K4ClBr3 (Cmmm)

This crystal was modelled from Tl4ClBr3 (Cmmm; itself made from TlBr by substitution) by replacing Tl by K.

GPAW relaxed the cell in PBE, with GPAW's PBE PAW data sets, plane waves to 550 eV, Gaussian smearing of 0.02 eV. That geometry also served for the hybrid HSE06@PBE (GPAW). A copy was also relaxed with the machine-learned potential PET-MAD-S 1.6.

Computing times, on virtual CPUs of a shared server
Method | k-points | One run
PBE (GPAW) | 4×4×7 | 5.5 min on 2 CPUs
HSE06@PBE (GPAW) | 2×2×4 | 2.2 min on 2 CPUs
PET-MAD-S 1.6 | n/a | under 1 s on 1 CPU
One run is the wall time to compute the 8-atom cell from scratch, at fixed geometry with those k-points, plus any analysis of its bands, orbitals and charges, which differs between methods.

The formation energy's elemental references include the Br2 molecule.

Band gap (eV): PBE gives 3.99, HSE06@PBE gives 5.07
Formation energy (eV/atom): PBE gives −1.807, PET-MAD-S 1.6 gives −2.081
Volume per atom (Å³): PBE gives 31.66, PET-MAD-S 1.6 gives 30.41
Harmonic-mean electron mass (m_e): PBE gives 0.357

In PBE the gap is indirect; the valence edge is mainly Br p.

At 0 K, PET-MAD-S 1.6 finds it unstable, with imaginary vibration at the zone centre (down to 51i cm⁻¹).

The crystal is orthorhombic, Cmmm (No. 65), with a = 7.974 Å, b = 15.940 Å, c = 3.986 Å. Its sites are Cl 2d (0, 0, 1/2); Br 4j (0, 0.2492, 1/2), 2c (0, 1/2, 1/2); K 8p (0.244, 0.1229, 0).